Relaxed structures: BaPtPd2Ga4

One point defect at a time was put into BaPtPd2Ga4: Pd-on-Ga antisite (4-fold site); N interstitial. The perfect cell has 32 atoms. Its lattice was held, and the atoms relaxed.

BaPtPd2Ga4 (R-3m), relaxed in r2SCAN:
{"group": "R-3m", "cell": {"a": 4.301, "c": 29.477}, "sites": [["Ba", "3a", 0, 0, 0], ["Ga", "6c", 0, 0, 0.1343], ["Ga", "6c", 0, 0, 0.41], ["Pd", "6c", 0, 0, 0.2272], ["Pt", "3b", 0, 0, 0.5]]}

BaPtPd2Ga4 (R-3m), relaxed in PBEsol:
{"group": "R-3m", "cell": {"a": 4.282, "c": 29.005}, "sites": [["Ba", "3a", 0, 0, 0], ["Ga", "6c", 0, 0, 0.1335], ["Ga", "6c", 0, 0, 0.4087], ["Pd", "6c", 0, 0, 0.2274], ["Pt", "3b", 0, 0, 0.5]]}

A neutral Pd-on-Ga antisite (4-fold site) in BaPtPd2Ga4 (R-3m), 32-atom cell, relaxed in r2SCAN:
{"group": "R3m", "cell": {"a": 8.603, "c": 29.477}, "sites": [["Ba", "3a", 0, 0, 0.4993], ["Ba", "9b", 0.1711, 0.3422, 0.8323], ["Ga", "3a", 0, 0, 0.3614], ["Ga", "3a", 0, 0, 0.6342], ["Ga", "3a", 0, 0, 0.9071], ["Ga", "9b", 0.1686, 0.3372, 0.2439], ["Ga", "9b", 0.169, 0.3381, 0.9682], ["Ga", "9b", 0.1711, 0.3422, 0.4234], ["Ga", "9b", 0.1761, 0.3521, 0.7034], ["Pd", "3a", 0, 0, 0.0872], ["Pd", "3a", 0, 0, 0.2691], ["Pd", "3a", 0, 0, 0.7241], ["Pd", "9b", 0.0021, 0.5011, 0.2742], ["Pd", "9b", 0.1773, 0.3546, 0.062], ["Pt", "3a", 0, 0, 0.9925], ["Pt", "9b", 0.1681, 0.3362, 0.3343]]}

A neutral Pd-on-Ga antisite (4-fold site) in BaPtPd2Ga4 (R-3m), 32-atom cell, relaxed in PBEsol:
{"group": "R3m", "cell": {"a": 8.565, "c": 29.005}, "sites": [["Ba", "3a", 0, 0, 0.0008], ["Ba", "9b", 0.011, 0.5055, 0.0012], ["Ga", "3a", 0, 0, 0.1376], ["Ga", "3a", 0, 0, 0.5943], ["Ga", "3a", 0, 0, 0.8666], ["Ga", "9b", 0.004, 0.502, 0.5907], ["Ga", "9b", 0.0044, 0.5022, 0.8659], ["Ga", "9b", 0.0087, 0.5043, 0.4086], ["Ga", "9b", 0.0182, 0.5091, 0.1293], ["Pd", "3a", 0, 0, 0.2308], ["Pd", "3a", 0, 0, 0.4117], ["Pd", "3a", 0, 0, 0.7757], ["Pd", "9b", 0.0201, 0.51, 0.7711], ["Pd", "9b", 0.1675, 0.3349, 0.5592], ["Pt", "3a", 0, 0, 0.507], ["Pt", "9b", 0.003, 0.5015, 0.4991]]}

A neutral N interstitial in BaPtPd2Ga4 (R-3m), 32-atom cell, relaxed in r2SCAN:
33
Lattice="-4.3013 -7.45 0 -4.3013 7.45 0 4.3013 2.4833 -9.8258" pbc="T T T"
Ba -2.088 6.171 -9.769
Ba 4.117 2.588 -9.638
Ga 0.046 4.939 -7.617
Ga -2.284 1.322 -7.538
Ga 0.007 -2.428 -7.426
Ga 2.105 1.208 -7.425
Pd -0.118 0.068 -7.052
Pd -2.145 -3.729 -6.661
Pd -4.341 -0.019 -6.652
Pd -2.154 3.772 -6.647
Ga -2.106 -1.245 -5.899
Ga 0.025 2.446 -5.896
Ga -2.22 6.25 -5.887
Ga -4.325 2.495 -5.79
Pt -4.219 -2.528 -5.004
Pt -2.153 1.241 -4.986
Pt -6.375 1.238 -4.7
Pt -4.261 4.9 -4.705
Ga -0.003 0 -4.263
Ga -2.156 -3.723 -4.001
Ga -4.192 0.131 -3.873
Ga -2.213 3.562 -3.871
Pd -1.757 5.979 -3.279
Pd -2.075 -1.177 -3.086
Pd -0.02 2.383 -3.087
Pd -4.493 2.593 -2.699
Ga -4.049 -2.631 -2.309
Ga -6.696 0.982 -2.161
Ga -2.223 1.282 -2.229
Ga -4.2 5.304 -2.164
N -7.033 -0.91 -1.438
Ba -6.422 -3.518 -0.077
Ba -4.464 -0.13 -0.078

A neutral N interstitial in BaPtPd2Ga4 (R-3m), 32-atom cell, relaxed in PBEsol:
33
Lattice="-4.2824 -7.4174 0 -4.2824 7.4174 0 4.2824 2.4725 -9.6685" pbc="T T T"
Ba -2.08 6.145 -9.619
Ba 4.108 2.572 -9.489
Ga 0.059 4.91 -7.531
Ga 0.001 -2.423 -7.362
Ga 2.098 1.209 -7.361
Ga -2.269 1.31 -7.443
Pd -0.107 0.061 -6.93
Pd -2.133 -3.714 -6.529
Pd -4.321 -0.022 -6.547
Pd -2.141 3.752 -6.546
Ga -2.101 -1.233 -5.82
Ga 0.017 2.435 -5.82
Ga -2.216 6.224 -5.821
Ga -4.291 2.477 -5.713
Pt -2.14 1.235 -4.878
Pt 0.067 4.905 -4.914
Pt -6.349 1.24 -4.657
Pt -4.25 4.878 -4.658
Ga 0.011 -0.007 -4.143
Ga -2.148 -3.706 -3.884
Ga -4.185 0.12 -3.797
Ga -2.199 3.563 -3.797
Pd -1.786 5.975 -3.218
Pd -2.073 -1.178 -3.044
Pd -0.017 2.384 -3.046
Pd -4.452 2.57 -2.671
Ga -4.053 -2.606 -2.233
Ga -2.202 1.271 -2.152
Ga -6.647 1.014 -2.103
Ga -4.202 5.247 -2.104
N -6.999 -0.906 -1.391
Ba -6.388 -3.501 -0.077
Ba -4.445 -0.135 -0.077
